Computed properties of Nb2MoRu (P4/mmm)

Nb2MoRu was derived from Ti2MoRu (P4/mmm; itself made from TiRu by substitution) by replacing Ti by Nb.

The geometry is from PBEsol (420 eV cutoff) under symmetry constraints. Values from the machine-learned potential PET-MAD-S 1.6 follow a separate relaxation.

Computing times, on virtual CPUs of a shared Intel Xeon (Granite Rapids) server
Method | k-points | One run
PBEsol | 11×11×6 | 19 s on 1 CPU
r2SCAN | 11×11×6 | 25 s on 1 CPU
PET-MAD-S 1.6 | n/a | under 1 s on 1 CPU
One run is the wall time to compute the 4-atom cell from scratch, at fixed geometry with those k-points, plus any analysis of its bands, orbitals and charges, which differs between methods.

The plasma energy is the unscreened one, from the bands' slopes on the Fermi surface, which was sampled on a fine grid of its own, and not on the k-mesh. It is not the plasmon's energy, which is shifted by transitions between bands. Among metals that have been measured, Drude fits to optical data mostly come within 10% of such values for simple and noble metals. They are up to about 40% lower for transition metals and their compounds, and lower still for strongly correlated ones. The mean over directions is a root mean square. The resistivity is only the part that phonons cause in a perfect, ordered crystal, by the Boltzmann equation with harmonic phonons and no thermal expansion. In tests, half of 39 compounds measured 1.2 to 2 times PBEsol's, in part from their defects. A third measured more, carbides often several times as much, and a few somewhat less. The mean over directions is the inverse of the mean conductivity, and is near a polycrystal's value.

data_Nb2MoRu
_symmetry_space_group_name_H-M 'P4/mmm'
_symmetry_Int_Tables_number 123
_cell_length_a 3.169
_cell_length_b 3.169
_cell_length_c 6.327
_cell_angle_alpha 90
_cell_angle_beta 90
_cell_angle_gamma 90
loop_
_atom_site_label
_atom_site_fract_x
_atom_site_fract_y
_atom_site_fract_z
Nb1 0 0 0.2473
Mo1 0.5 0.5 0
Ru1 0.5 0.5 0.5

Method | Formation energy (eV/atom) | Volume per atom (Å³) | Resistivity from phonons at 300 K (mean over directions), in μΩ cm | Drude plasma energy (mean over directions), in eV
PBEsol | −0.222 | 15.88 | 13.0 | 4.39
PET-MAD-S 1.6 | −0.261 | 16.34 | n/a | n/a

It has no band gap in PBEsol, and the states at the Fermi level are mainly Nb d and Ru d.

At 0 K, PBEsol finds no imaginary vibration in a supercell of 72 atoms.